Relaxed structures: Rb2Ag2SeTe

Biaxial strain was applied to Rb2Ag2SeTe in the (10-10) plane. Positive strain is tensile. The atoms and the rest of the lattice relaxed, so that the only stress is the imposed one.

Rb2Ag2SeTe (P-6m2), relaxed in LDA (our DFT code):
{"group": "P-6m2", "cell": {"a": 4.568, "c": 9.758}, "sites": [["Ag", "1c", "1/3", "2/3", 0], ["Ag", "1f", "2/3", "1/3", 0.5], ["Rb", "2g", 0, 0, 0.239], ["Se", "1e", "2/3", "1/3", 0], ["Te", "1d", "1/3", "2/3", 0.5]]}

Rb2Ag2SeTe (P-6m2), relaxed in vdW-DF3-opt2 (Quantum ESPRESSO):
{"group": "P-6m2", "cell": {"a": 4.703, "c": 9.888}, "sites": [["Ag", "1c", "1/3", "2/3", 0], ["Ag", "1f", "2/3", "1/3", 0.5], ["Rb", "2g", 0, 0, 0.2394], ["Se", "1e", "2/3", "1/3", 0], ["Te", "1d", "1/3", "2/3", 0.5]]}

Rb2Ag2SeTe (P-6m2), relaxed in r2SCAN+SOC (our DFT code):
{"group": "P-6m2", "cell": {"a": 4.703, "c": 10.067}, "sites": [["Ag", "1c", "1/3", "2/3", 0], ["Ag", "1f", "2/3", "1/3", 0.5], ["Rb", "2g", 0, 0, 0.2398], ["Se", "1e", "2/3", "1/3", 0], ["Te", "1d", "1/3", "2/3", 0.5]]}

Rb2Ag2SeTe (P-6m2), relaxed in ωB97X (VASP):
{"group": "P-6m2", "cell": {"a": 4.736, "c": 10.126}, "sites": [["Ag", "1c", "1/3", "2/3", 0], ["Ag", "1f", "2/3", "1/3", 0.5], ["Rb", "2g", 0, 0, 0.24], ["Se", "1e", "2/3", "1/3", 0], ["Te", "1d", "1/3", "2/3", 0.5]]}

Rb2Ag2SeTe (P-6m2), -1% biaxial strain in the (10-10) plane, relaxed in HSE06 (our DFT code):
{"group": "Amm2", "cell": {"a": 10.116, "b": 4.668, "c": 8.216}, "sites": [["Ag", "2a", 0, 0, 0.3337], ["Ag", "2b", 0.5, 0, 0.6651], ["Rb", "4c", 0.2404, 0, 0.0005], ["Se", "2a", 0, 0, 0.6659], ["Te", "2b", 0.5, 0, 0.3341]]}

Rb2Ag2SeTe (P-6m2), -1% biaxial strain in the (10-10) plane, relaxed in PBEsol (VASP):
{"group": "Amm2", "cell": {"a": 9.961, "b": 4.583, "c": 8.073}, "sites": [["Ag", "2a", 0, 0, 0.3343], ["Ag", "2b", 0.5, 0, 0.6645], ["Rb", "4c", 0.2395, 0, 0.0005], ["Se", "2a", 0, 0, 0.6662], ["Te", "2b", 0.5, 0, 0.334]]}

Rb2Ag2SeTe (P-6m2), -1% biaxial strain in the (10-10) plane, relaxed in r2SCAN (our DFT code):
{"group": "Amm2", "cell": {"a": 9.963, "b": 4.657, "c": 8.199}, "sites": [["Ag", "2a", 0, 0, 0.3344], ["Ag", "2b", 0.5, 0, 0.6645], ["Rb", "4c", 0.2397, 0, 0.0005], ["Se", "2a", 0, 0, 0.6665], ["Te", "2b", 0.5, 0, 0.3336]]}

Rb2Ag2SeTe (P-6m2), -1% biaxial strain in the (10-10) plane, relaxed in LDA (our DFT code):
{"group": "Amm2", "cell": {"a": 9.66, "b": 4.522, "c": 7.968}, "sites": [["Ag", "2a", 0, 0, 0.3349], ["Ag", "2b", 0.5, 0, 0.664], ["Rb", "4c", 0.2389, 0, 0.0005], ["Se", "2a", 0, 0, 0.6666], ["Te", "2b", 0.5, 0, 0.3335]]}

Rb2Ag2SeTe (P-6m2), -1% biaxial strain in the (10-10) plane, relaxed in vdW-DF3-opt2 (Quantum ESPRESSO):
{"group": "Amm2", "cell": {"a": 9.789, "b": 4.656, "c": 8.202}, "sites": [["Ag", "2a", 0, 0, 0.3343], ["Ag", "2b", 0.5, 0, 0.6643], ["Rb", "4c", 0.2393, 0, 0.0006], ["Se", "2a", 0, 0, 0.6665], ["Te", "2b", 0.5, 0, 0.3338]]}

Rb2Ag2SeTe (P-6m2), -1% biaxial strain in the (10-10) plane, relaxed in r2SCAN+SOC (our DFT code):
{"group": "Amm2", "cell": {"a": 9.965, "b": 4.656, "c": 8.197}, "sites": [["Ag", "2a", 0, 0, 0.3343], ["Ag", "2b", 0.5, 0, 0.6645], ["Rb", "4c", 0.2397, 0, 0.0005], ["Se", "2a", 0, 0, 0.6665], ["Te", "2b", 0.5, 0, 0.3336]]}

Rb2Ag2SeTe (P-6m2), -1% biaxial strain in the (10-10) plane, relaxed in ωB97X (VASP):
{"group": "Amm2", "cell": {"a": 10.061, "b": 4.691, "c": 8.26}, "sites": [["Ag", "2a", 0, 0, 0.334], ["Ag", "2b", 0.5, 0, 0.6648], ["Rb", "4c", 0.2399, 0, 0.0006], ["Se", "2a", 0, 0, 0.6663], ["Te", "2b", 0.5, 0, 0.3338]]}

Rb2Ag2SeTe (P-6m2), -2% biaxial strain in the (10-10) plane, relaxed in HSE06 (our DFT code):
{"group": "Amm2", "cell": {"a": 10.014, "b": 4.621, "c": 8.265}, "sites": [["Ag", "2a", 0, 0, 0.3342], ["Ag", "2b", 0.5, 0, 0.6635], ["Rb", "4c", 0.2403, 0, 0.001], ["Se", "2a", 0, 0, 0.6653], ["Te", "2b", 0.5, 0, 0.3348]]}

Rb2Ag2SeTe (P-6m2), -2% biaxial strain in the (10-10) plane, relaxed in PBEsol (VASP):
{"group": "Amm2", "cell": {"a": 9.86, "b": 4.537, "c": 8.124}, "sites": [["Ag", "2a", 0, 0, 0.3355], ["Ag", "2b", 0.5, 0, 0.6623], ["Rb", "4c", 0.2394, 0, 0.001], ["Se", "2a", 0, 0, 0.666], ["Te", "2b", 0.5, 0, 0.3342]]}

Rb2Ag2SeTe (P-6m2), -2% biaxial strain in the (10-10) plane, relaxed in r2SCAN (our DFT code):
{"group": "Amm2", "cell": {"a": 9.863, "b": 4.61, "c": 8.251}, "sites": [["Ag", "2a", 0, 0, 0.3355], ["Ag", "2b", 0.5, 0, 0.6623], ["Rb", "4c", 0.2396, 0, 0.001], ["Se", "2a", 0, 0, 0.6664], ["Te", "2b", 0.5, 0, 0.3338]]}

Rb2Ag2SeTe (P-6m2), -2% biaxial strain in the (10-10) plane, relaxed in LDA (our DFT code):
{"group": "Amm2", "cell": {"a": 9.563, "b": 4.476, "c": 8.022}, "sites": [["Ag", "2a", 0, 0, 0.3364], ["Ag", "2b", 0.5, 0, 0.6615], ["Rb", "4c", 0.2388, 0, 0.001], ["Se", "2a", 0, 0, 0.6666], ["Te", "2b", 0.5, 0, 0.3336]]}

Rb2Ag2SeTe (P-6m2), -2% biaxial strain in the (10-10) plane, relaxed in vdW-DF3-opt2 (Quantum ESPRESSO):
{"group": "Amm2", "cell": {"a": 9.69, "b": 4.609, "c": 8.256}, "sites": [["Ag", "2a", 0, 0, 0.3354], ["Ag", "2b", 0.5, 0, 0.6621], ["Rb", "4c", 0.2392, 0, 0.001], ["Se", "2a", 0, 0, 0.6664], ["Te", "2b", 0.5, 0, 0.334]]}

Rb2Ag2SeTe (P-6m2), -2% biaxial strain in the (10-10) plane, relaxed in r2SCAN+SOC (our DFT code):
{"group": "Amm2", "cell": {"a": 9.865, "b": 4.609, "c": 8.249}, "sites": [["Ag", "2a", 0, 0, 0.3355], ["Ag", "2b", 0.5, 0, 0.6623], ["Rb", "4c", 0.2395, 0, 0.001], ["Se", "2a", 0, 0, 0.6664], ["Te", "2b", 0.5, 0, 0.3338]]}

Rb2Ag2SeTe (P-6m2), -2% biaxial strain in the (10-10) plane, relaxed in ωB97X (VASP):
{"group": "Amm2", "cell": {"a": 9.96, "b": 4.644, "c": 8.309}, "sites": [["Ag", "2a", 0, 0, 0.3345], ["Ag", "2b", 0.5, 0, 0.6633], ["Rb", "4c", 0.2398, 0, 0.001], ["Se", "2a", 0, 0, 0.6657], ["Te", "2b", 0.5, 0, 0.3345]]}

Rb2Ag2SeTe (P-6m2), -3% biaxial strain in the (10-10) plane, relaxed in HSE06 (our DFT code):
{"group": "Amm2", "cell": {"a": 9.912, "b": 4.574, "c": 8.316}, "sites": [["Ag", "2a", 0, 0, 0.3349], ["Ag", "2b", 0.5, 0, 0.6618], ["Rb", "4c", 0.2402, 0, 0.0015], ["Se", "2a", 0, 0, 0.6649], ["Te", "2b", 0.5, 0, 0.3354]]}

Rb2Ag2SeTe (P-6m2), -3% biaxial strain in the (10-10) plane, relaxed in PBEsol (VASP):
{"group": "Amm2", "cell": {"a": 9.76, "b": 4.491, "c": 8.177}, "sites": [["Ag", "2a", 0, 0, 0.3368], ["Ag", "2b", 0.5, 0, 0.66], ["Rb", "4c", 0.2393, 0, 0.0015], ["Se", "2a", 0, 0, 0.6658], ["Te", "2b", 0.5, 0, 0.3343]]}

Rb2Ag2SeTe (P-6m2), -3% biaxial strain in the (10-10) plane, relaxed in r2SCAN (our DFT code):
{"group": "Amm2", "cell": {"a": 9.762, "b": 4.563, "c": 8.305}, "sites": [["Ag", "2a", 0, 0, 0.3367], ["Ag", "2b", 0.5, 0, 0.66], ["Rb", "4c", 0.2395, 0, 0.0015], ["Se", "2a", 0, 0, 0.6664], ["Te", "2b", 0.5, 0, 0.3339]]}

Rb2Ag2SeTe (P-6m2), -3% biaxial strain in the (10-10) plane, relaxed in LDA (our DFT code):
{"group": "Amm2", "cell": {"a": 9.465, "b": 4.431, "c": 8.077}, "sites": [["Ag", "2a", 0, 0, 0.3379], ["Ag", "2b", 0.5, 0, 0.659], ["Rb", "4c", 0.2387, 0, 0.0014], ["Se", "2a", 0, 0, 0.6667], ["Te", "2b", 0.5, 0, 0.3335]]}

Rb2Ag2SeTe (P-6m2), -3% biaxial strain in the (10-10) plane, relaxed in vdW-DF3-opt2 (Quantum ESPRESSO):
{"group": "Amm2", "cell": {"a": 9.591, "b": 4.562, "c": 8.311}, "sites": [["Ag", "2a", 0, 0, 0.3365], ["Ag", "2b", 0.5, 0, 0.6599], ["Rb", "4c", 0.2391, 0, 0.0015], ["Se", "2a", 0, 0, 0.6664], ["Te", "2b", 0.5, 0, 0.3341]]}

Rb2Ag2SeTe (P-6m2), -3% biaxial strain in the (10-10) plane, relaxed in r2SCAN+SOC (our DFT code):
{"group": "Amm2", "cell": {"a": 9.764, "b": 4.562, "c": 8.303}, "sites": [["Ag", "2a", 0, 0, 0.3367], ["Ag", "2b", 0.5, 0, 0.66], ["Rb", "4c", 0.2394, 0, 0.0015], ["Se", "2a", 0, 0, 0.6664], ["Te", "2b", 0.5, 0, 0.3339]]}

Rb2Ag2SeTe (P-6m2), -3% biaxial strain in the (10-10) plane, relaxed in ωB97X (VASP):
{"group": "Amm2", "cell": {"a": 9.858, "b": 4.596, "c": 8.362}, "sites": [["Ag", "2a", 0, 0, 0.335], ["Ag", "2b", 0.5, 0, 0.6618], ["Rb", "4c", 0.2397, 0, 0.0014], ["Se", "2a", 0, 0, 0.6653], ["Te", "2b", 0.5, 0, 0.3351]]}

Rb2Ag2SeTe (P-6m2), -3% biaxial strain in the (10-10) plane, other dimensions held, relaxed in HSE06 (our DFT code):
{"group": "Amm2", "cell": {"a": 9.912, "b": 4.574, "c": 8.167}, "sites": [["Ag", "2a", 0, 0, 0.3349], ["Ag", "2b", 0.5, 0, 0.6632], ["Rb", "4c", 0.2402, 0, 0.0009], ["Se", "2a", 0, 0, 0.6656], ["Te", "2b", 0.5, 0, 0.3344]]}

Rb2Ag2SeTe (P-6m2), -3% biaxial strain in the (10-10) plane, other dimensions held, relaxed in PBEsol (VASP):
{"group": "Amm2", "cell": {"a": 9.76, "b": 4.491, "c": 8.019}, "sites": [["Ag", "2a", 0, 0, 0.336], ["Ag", "2b", 0.5, 0, 0.6622], ["Rb", "4c", 0.2394, 0, 0.0009], ["Se", "2a", 0, 0, 0.6662], ["Te", "2b", 0.5, 0, 0.3338]]}

Rb2Ag2SeTe (P-6m2), -3% biaxial strain in the (10-10) plane, other dimensions held, relaxed in r2SCAN (our DFT code):
{"group": "Amm2", "cell": {"a": 9.762, "b": 4.563, "c": 8.148}, "sites": [["Ag", "2a", 0, 0, 0.336], ["Ag", "2b", 0.5, 0, 0.6622], ["Rb", "4c", 0.2395, 0, 0.0009], ["Se", "2a", 0, 0, 0.6665], ["Te", "2b", 0.5, 0, 0.3336]]}

Rb2Ag2SeTe (P-6m2), -3% biaxial strain in the (10-10) plane, other dimensions held, relaxed in LDA (our DFT code):
{"group": "Amm2", "cell": {"a": 9.465, "b": 4.431, "c": 7.912}, "sites": [["Ag", "2a", 0, 0, 0.3366], ["Ag", "2b", 0.5, 0, 0.6618], ["Rb", "4c", 0.2388, 0, 0.0008], ["Se", "2a", 0, 0, 0.6667], ["Te", "2b", 0.5, 0, 0.3334]]}

Rb2Ag2SeTe (P-6m2), -3% biaxial strain in the (10-10) plane, other dimensions held, relaxed in vdW-DF3-opt2 (Quantum ESPRESSO):
{"group": "Amm2", "cell": {"a": 9.591, "b": 4.562, "c": 8.146}, "sites": [["Ag", "2a", 0, 0, 0.3358], ["Ag", "2b", 0.5, 0, 0.6622], ["Rb", "4c", 0.2392, 0, 0.0009], ["Se", "2a", 0, 0, 0.6665], ["Te", "2b", 0.5, 0, 0.3338]]}

Rb2Ag2SeTe (P-6m2), -3% biaxial strain in the (10-10) plane, other dimensions held, relaxed in r2SCAN+SOC (our DFT code):
{"group": "Amm2", "cell": {"a": 9.764, "b": 4.562, "c": 8.147}, "sites": [["Ag", "2a", 0, 0, 0.336], ["Ag", "2b", 0.5, 0, 0.6623], ["Rb", "4c", 0.2395, 0, 0.0009], ["Se", "2a", 0, 0, 0.6665], ["Te", "2b", 0.5, 0, 0.3336]]}

Rb2Ag2SeTe (P-6m2), -3% biaxial strain in the (10-10) plane, other dimensions held, relaxed in ωB97X (VASP):
{"group": "Amm2", "cell": {"a": 9.858, "b": 4.596, "c": 8.208}, "sites": [["Ag", "2a", 0, 0, 0.3349], ["Ag", "2b", 0.5, 0, 0.6634], ["Rb", "4c", 0.2399, 0, 0.0008], ["Se", "2a", 0, 0, 0.6657], ["Te", "2b", 0.5, 0, 0.3344]]}
